Relaxed structures: AgC4N3

In AgC4N3, one Ag atom in 4 was replaced by Mg or Co. All runs used one cell of 32 atoms, in which the atoms and the lattice relaxed.

AgC4N3 (Cm), relaxed in r2SCAN+D3(BJ) (VASP):
{"group": "Cm", "cell": {"a": 11.447, "b": 7.851, "c": 6.38, "beta": 123.86}, "sites": [["Ag", "2a", 0.1134, 0.5, 0.8692], ["Ag", "2a", 0.3866, 0, 0.1423], ["C", "2a", 0.125, 0, 0.4976], ["C", "2a", 0.1966, 0, 0.3782], ["C", "2a", 0.3035, 0.5, 0.4851], ["C", "2a", 0.375, 0.5, 0.7475], ["C", "4b", 0.0904, 0.1546, 0.5569], ["C", "4b", 0.4096, 0.3454, 0.8761], ["N", "2a", 0.2458, 0.5, 0.2666], ["N", "2a", 0.2543, 0, 0.2752], ["N", "4b", 0.0612, 0.286, 0.6011], ["N", "4b", 0.4388, 0.214, 0.9787]]}

AgC4N3 (started in Cm), relaxed in rev-vdW-DF2 (VASP) (doubtful: it relaxed to a cell whose proportions differ from the given one's by over 8%):
{"group": "Ima2", "cell": {"a": 7.896, "b": 9.733, "c": 6.374}, "sites": [["Ag", "4b", 0.25, 0.629, 0.4998], ["C", "4b", 0.25, 0.054, 0.4292], ["C", "4b", 0.25, 0.1244, 0.6209], ["C", "8c", 0.0959, 0.1571, 0.7175], ["N", "4b", 0.25, 0.504, 0.7686], ["N", "8c", 0.0344, 0.6845, 0.295]]}

Mg substituting for Ag in AgC4N3 (Cm), 1 in 4, spin-polarized, relaxed in r2SCAN+D3(BJ) (VASP):
32
Lattice="-3.8778 4.863 3.1237 3.8778 4.863 3.1237 -3.8778 4.6551 -9.0186" pbc="T T T"
Ag -5.817 7.968 -5.764
C -1.939 6.01 -5.241
C -3.169 6.328 -4.673
C -0.709 6.328 -4.673
N -1.939 9.697 -4.6
N -4.255 6.587 -4.311
N -5.817 9.578 -4.329
C -1.939 9.13 -3.583
C -5.817 10.16 -3.32
Ag -1.939 3.54 -2.973
C -1.939 8.444 -2.371
C -3.142 8.145 -1.734
C -0.735 8.145 -1.734
N -4.146 7.875 -1.207
N 0.268 7.875 -1.207
N -3.501 11.45 -1.187
N -0.355 1.66 -1.116
N -1.939 4.576 -1.132
C -1.939 5.232 -0.168
Ag -1.939 10.85 0.332
C -1.939 6.002 0.995
C 1.939 3.452 1.082
N -0.509 2.938 1.476
C 0.67 3.11 1.561
C -3.168 6.311 1.582
C -0.709 6.311 1.582
N 0.355 6.523 2.008
N -1.939 9.672 2.038
C -1.939 9.055 3.034
Mg 1.939 6.859 3.374
N 0.509 7.801 4.6
C -0.67 7.973 4.684

Mg substituting for Ag in AgC4N3 (Cm), 1 in 4, spin-polarized, relaxed in rev-vdW-DF2 (VASP) (doubtful: it relaxed to a cell whose proportions differ from the given one's by over 8%):
32
Lattice="-3.8888 4.9609 3.1178 3.8888 4.9609 3.1178 -3.8888 4.761 -9.0205" pbc="T T T"
Ag -5.833 8.156 -5.754
C -1.944 6.162 -5.261
C -3.181 6.473 -4.686
C -0.707 6.473 -4.686
N -1.944 9.915 -4.58
N -5.833 9.794 -4.351
N -4.278 6.724 -4.328
C -1.944 9.32 -3.574
C -5.833 10.396 -3.347
Ag -1.944 3.666 -2.988
C -1.944 8.611 -2.368
C -3.154 8.318 -1.726
C -0.735 8.318 -1.726
N -1.944 4.693 -1.157
N -4.163 8.059 -1.191
N 0.274 8.059 -1.191
N -3.5 11.685 -1.21
N -0.354 1.668 -1.094
C -1.944 5.346 -0.183
Ag -1.944 11.006 0.278
C -1.944 6.11 0.99
C 1.944 3.531 1.061
N -0.51 3.002 1.482
C 0.673 3.185 1.55
C -3.177 6.418 1.585
C -0.712 6.418 1.585
N 0.354 6.629 2.024
N -1.944 9.85 1.996
C -1.944 9.233 2.997
Mg 1.944 6.975 3.392
N 0.51 7.963 4.6
C -0.673 8.146 4.668

Co substituting for Ag in AgC4N3 (Cm), 1 in 4, spin-polarized, relaxed in r2SCAN+D3(BJ) (VASP):
32
Lattice="-3.7838 5.0276 3.1157 3.8098 5.0289 3.1406 -3.8219 4.8604 -9.1271" pbc="T T T"
Ag -5.75 8.393 -5.951
C -1.915 6.2 -5.378
C -3.104 6.597 -4.779
C -0.693 6.57 -4.833
N -1.937 10.17 -4.565
N -5.766 9.879 -4.434
N -4.115 6.946 -4.313
C -1.911 9.546 -3.577
C -5.733 10.472 -3.435
Ag -1.914 3.65 -2.875
C -1.886 8.825 -2.379
C -0.682 8.501 -1.761
C -3.066 8.489 -1.719
N -3.436 11.925 -1.303
N -4.048 8.189 -1.165
N 0.323 8.208 -1.242
N -1.941 4.801 -1.138
N -0.407 1.538 -0.939
C -1.931 5.415 -0.146
Ag -1.913 11.546 0.309
C 1.88 3.685 0.867
C -1.92 6.112 1.06
C 0.651 3.239 1.328
N -0.45 2.901 1.554
C -3.144 6.388 1.682
C -0.685 6.37 1.668
N -1.937 10.341 2.011
N 0.368 6.533 2.155
C -1.922 9.617 2.919
Co 1.873 6.848 3.376
C -0.661 8.258 4.396
N 0.452 7.921 4.566

Co substituting for Ag in AgC4N3 (Cm), 1 in 4, spin-polarized, relaxed in rev-vdW-DF2 (VASP) (doubtful: it relaxed to a cell whose proportions differ from the given one's by over 8%):
32
Lattice="-3.7394 5.1345 3.0473 3.8863 5.217 3.088 -3.8052 5.0635 -9.122" pbc="T T T"
N -4.11 8.128 -7.272
Ag -5.81 8.656 -5.969
C -1.795 6.422 -5.388
C -2.942 6.785 -4.673
N -1.907 10.598 -4.603
N -5.801 10.22 -4.521
N -3.919 7.088 -4.105
C -1.781 9.939 -3.638
C -5.666 10.814 -3.523
Ag -1.793 3.923 -2.991
C -1.669 9.178 -2.461
C -0.425 8.836 -1.933
C -4.271 11.932 -1.891
C -2.815 8.833 -1.731
N -3.192 12.263 -1.558
N 0.621 8.522 -1.492
N -2.05 5.06 -1.272
N -3.771 8.532 -1.124
N -0.539 1.605 -0.89
C -2.05 5.62 -0.243
Ag -1.772 11.868 0.22
C 1.916 3.833 0.813
C -2.021 6.258 1.004
C 0.732 3.413 1.427
C -3.234 6.545 1.649
C -0.768 6.469 1.606
N -1.978 10.554 1.843
N 0.301 6.589 2.084
C -1.918 9.846 2.769
Co 1.774 6.978 3.268
C -0.562 8.513 4.218
N 0.56 8.15 4.346
